Relaxed structures: BaCaMgZn

One point defect at a time was put into BaCaMgZn: Mg vacancy; Ba-on-Ca antisite; Zn vacancy. The perfect cell has 32 atoms. Its lattice was held, and the atoms relaxed.

BaCaMgZn (F-43m), relaxed in PBEsol (our DFT code):
{"group": "F-43m", "cell": {"a": 7.913}, "sites": [["Ba", "4a", 0, 0, 0], ["Ca", "4b", 0, 0, 0.5], ["Mg", "4d", 0.25, 0.25, 0.75], ["Zn", "4c", 0.25, 0.25, 0.25]]}

BaCaMgZn (F-43m), relaxed in SOGGA (VASP):
{"group": "F-43m", "cell": {"a": 7.894}, "sites": [["Ba", "4a", 0, 0, 0], ["Ca", "4b", 0, 0, 0.5], ["Mg", "4d", 0.25, 0.25, 0.75], ["Zn", "4c", 0.25, 0.25, 0.25]]}

BaCaMgZn (F-43m), relaxed in r2SCAN+SOC (our DFT code):
{"group": "F-43m", "cell": {"a": 8.058}, "sites": [["Ba", "4a", 0, 0, 0], ["Ca", "4b", 0, 0, 0.5], ["Mg", "4d", 0.25, 0.25, 0.75], ["Zn", "4c", 0.25, 0.25, 0.25]]}

A neutral Mg vacancy in BaCaMgZn (F-43m), 32-atom cell, relaxed in r2SCAN (our DFT code):
{"group": "F-43m", "cell": {"a": 16.118}, "sites": [["Ba", "16e", 0.1249, 0.1249, 0.1249], ["Ba", "16e", 0.1308, 0.1308, 0.6308], ["Ca", "16e", 0.1207, 0.1207, 0.8793], ["Ca", "16e", 0.1241, 0.1241, 0.3759], ["Mg", "4c", 0.25, 0.25, 0.25], ["Mg", "24f", 0, 0, 0.2531], ["Zn", "4a", 0, 0, 0], ["Zn", "4b", 0, 0, 0.5], ["Zn", "24g", 0.0077, 0.25, 0.25]]}

A neutral Mg vacancy in BaCaMgZn (F-43m), 32-atom cell, relaxed in PBEsol (our DFT code):
{"group": "F-43m", "cell": {"a": 15.826}, "sites": [["Ba", "16e", 0.1247, 0.1247, 0.1247], ["Ba", "16e", 0.1307, 0.1307, 0.6307], ["Ca", "16e", 0.1222, 0.1222, 0.8778], ["Ca", "16e", 0.124, 0.124, 0.376], ["Mg", "4c", 0.25, 0.25, 0.25], ["Mg", "24f", 0, 0, 0.2527], ["Zn", "4a", 0, 0, 0], ["Zn", "4b", 0, 0, 0.5], ["Zn", "24g", 0.0072, 0.25, 0.25]]}

A neutral Mg vacancy in BaCaMgZn (F-43m), 32-atom cell, relaxed in SOGGA (VASP):
{"group": "F-43m", "cell": {"a": 15.788}, "sites": [["Ba", "16e", 0.1246, 0.1246, 0.1246], ["Ba", "16e", 0.1307, 0.1307, 0.6307], ["Ca", "16e", 0.1227, 0.1227, 0.8773], ["Ca", "16e", 0.124, 0.124, 0.376], ["Mg", "4c", 0.25, 0.25, 0.25], ["Mg", "24f", 0, 0, 0.2526], ["Zn", "4a", 0, 0, 0], ["Zn", "4b", 0, 0, 0.5], ["Zn", "24g", 0.0078, 0.25, 0.25]]}

A neutral Mg vacancy in BaCaMgZn (F-43m), 32-atom cell, relaxed in r2SCAN+SOC (our DFT code):
{"group": "F-43m", "cell": {"a": 16.116}, "sites": [["Ba", "16e", 0.1249, 0.1249, 0.1249], ["Ba", "16e", 0.1308, 0.1308, 0.6308], ["Ca", "16e", 0.1208, 0.1208, 0.8792], ["Ca", "16e", 0.124, 0.124, 0.376], ["Mg", "4c", 0.25, 0.25, 0.25], ["Mg", "24f", 0, 0, 0.2531], ["Zn", "4a", 0, 0, 0], ["Zn", "4b", 0, 0, 0.5], ["Zn", "24g", 0.0076, 0.25, 0.25]]}

A neutral Ba-on-Ca antisite in BaCaMgZn (F-43m), 32-atom cell, relaxed in r2SCAN (our DFT code):
{"group": "F-43m", "cell": {"a": 16.118}, "sites": [["Ba", "4a", 0, 0, 0], ["Ba", "4b", 0, 0, 0.5], ["Ba", "4d", 0.25, 0.25, 0.75], ["Ba", "24g", 0.0007, 0.25, 0.25], ["Ca", "4c", 0.25, 0.25, 0.25], ["Ca", "24f", 0, 0, 0.2489], ["Mg", "16e", 0.1202, 0.1202, 0.6202], ["Mg", "16e", 0.1244, 0.1244, 0.1244], ["Zn", "16e", 0.1203, 0.1203, 0.8797], ["Zn", "16e", 0.1241, 0.1241, 0.3759]]}

A neutral Ba-on-Ca antisite in BaCaMgZn (F-43m), 32-atom cell, relaxed in PBEsol (our DFT code):
{"group": "F-43m", "cell": {"a": 15.826}, "sites": [["Ba", "4a", 0, 0, 0], ["Ba", "4b", 0, 0, 0.5], ["Ba", "4d", 0.25, 0.25, 0.75], ["Ba", "24g", 0.0004, 0.25, 0.25], ["Ca", "4c", 0.25, 0.25, 0.25], ["Ca", "24f", 0, 0, 0.2491], ["Mg", "16e", 0.1209, 0.1209, 0.6209], ["Mg", "16e", 0.1247, 0.1247, 0.1247], ["Zn", "16e", 0.1211, 0.1211, 0.8789], ["Zn", "16e", 0.1245, 0.1245, 0.3755]]}

A neutral Ba-on-Ca antisite in BaCaMgZn (F-43m), 32-atom cell, relaxed in SOGGA (VASP):
{"group": "F-43m", "cell": {"a": 15.788}, "sites": [["Ba", "4a", 0, 0, 0], ["Ba", "4b", 0, 0, 0.5], ["Ba", "4d", 0.25, 0.25, 0.75], ["Ba", "24g", 0.0002, 0.25, 0.25], ["Ca", "4c", 0.25, 0.25, 0.25], ["Ca", "24f", 0, 0, 0.2491], ["Mg", "16e", 0.1209, 0.1209, 0.6209], ["Mg", "16e", 0.1247, 0.1247, 0.1247], ["Zn", "16e", 0.1212, 0.1212, 0.8788], ["Zn", "16e", 0.1245, 0.1245, 0.3755]]}

A neutral Ba-on-Ca antisite in BaCaMgZn (F-43m), 32-atom cell, relaxed in r2SCAN+SOC (our DFT code):
{"group": "F-43m", "cell": {"a": 16.116}, "sites": [["Ba", "4a", 0, 0, 0], ["Ba", "4b", 0, 0, 0.5], ["Ba", "4d", 0.25, 0.25, 0.75], ["Ba", "24g", 0.0007, 0.25, 0.25], ["Ca", "4c", 0.25, 0.25, 0.25], ["Ca", "24f", 0, 0, 0.2489], ["Mg", "16e", 0.1202, 0.1202, 0.6202], ["Mg", "16e", 0.1244, 0.1244, 0.1244], ["Zn", "16e", 0.1203, 0.1203, 0.8797], ["Zn", "16e", 0.1241, 0.1241, 0.3759]]}

A neutral Zn vacancy in BaCaMgZn (F-43m), 32-atom cell, relaxed in r2SCAN (our DFT code):
{"group": "F-43m", "cell": {"a": 16.118}, "sites": [["Ba", "16e", 0.1252, 0.1252, 0.6252], ["Ba", "16e", 0.1253, 0.1253, 0.1253], ["Ca", "16e", 0.126, 0.126, 0.374], ["Ca", "16e", 0.1289, 0.1289, 0.8711], ["Mg", "4c", 0.25, 0.25, 0.25], ["Mg", "4d", 0.25, 0.25, 0.75], ["Mg", "24f", 0, 0, 0.2537], ["Zn", "4b", 0, 0, 0.5], ["Zn", "24g", 0.0018, 0.25, 0.25]]}

A neutral Zn vacancy in BaCaMgZn (F-43m), 32-atom cell, relaxed in PBEsol (our DFT code):
{"group": "F-43m", "cell": {"a": 15.826}, "sites": [["Ba", "16e", 0.1251, 0.1251, 0.1251], ["Ba", "16e", 0.1253, 0.1253, 0.6253], ["Ca", "16e", 0.126, 0.126, 0.374], ["Ca", "16e", 0.1283, 0.1283, 0.8717], ["Mg", "4c", 0.25, 0.25, 0.25], ["Mg", "4d", 0.25, 0.25, 0.75], ["Mg", "24f", 0, 0, 0.2537], ["Zn", "4b", 0, 0, 0.5], ["Zn", "24g", 0.0014, 0.25, 0.25]]}

A neutral Zn vacancy in BaCaMgZn (F-43m), 32-atom cell, relaxed in SOGGA (VASP):
{"group": "F-43m", "cell": {"a": 15.788}, "sites": [["Ba", "16e", 0.1249, 0.1249, 0.1249], ["Ba", "16e", 0.1254, 0.1254, 0.6254], ["Ca", "16e", 0.1261, 0.1261, 0.3739], ["Ca", "16e", 0.128, 0.128, 0.872], ["Mg", "4c", 0.25, 0.25, 0.25], ["Mg", "4d", 0.25, 0.25, 0.75], ["Mg", "24f", 0, 0, 0.2544], ["Zn", "4b", 0, 0, 0.5], ["Zn", "24g", 0.0012, 0.25, 0.25]]}

A neutral Zn vacancy in BaCaMgZn (F-43m), 32-atom cell, relaxed in r2SCAN+SOC (our DFT code):
{"group": "F-43m", "cell": {"a": 16.116}, "sites": [["Ba", "16e", 0.1252, 0.1252, 0.6252], ["Ba", "16e", 0.1253, 0.1253, 0.1253], ["Ca", "16e", 0.126, 0.126, 0.374], ["Ca", "16e", 0.1289, 0.1289, 0.8711], ["Mg", "4c", 0.25, 0.25, 0.25], ["Mg", "4d", 0.25, 0.25, 0.75], ["Mg", "24f", 0, 0, 0.2536], ["Zn", "4b", 0, 0, 0.5], ["Zn", "24g", 0.0018, 0.25, 0.25]]}
